Relaxed structures: BaCu

The crystal structure of BaCu was changed from P63/mmc to CuPt type or CsCl type. The composition was held, and the atoms and the lattice relaxed within each structure's symmetry.

BaCu (P63/mmc), relaxed in PBE (GPAW):
{"group": "P6_3/mmc", "cell": {"a": 4.486, "c": 16.734}, "sites": [["Ba", "4f", "1/3", "2/3", 0.1243], ["Cu", "2b", 0, 0, 0.25], ["Cu", "2d", "1/3", "2/3", 0.75]]}

BaCu (Pm-3m), relaxed in PBE (GPAW):
{"group": "Pm-3m", "cell": {"a": 3.972}, "sites": [["Ba", "1a", 0, 0, 0], ["Cu", "1b", 0.5, 0.5, 0.5]]}
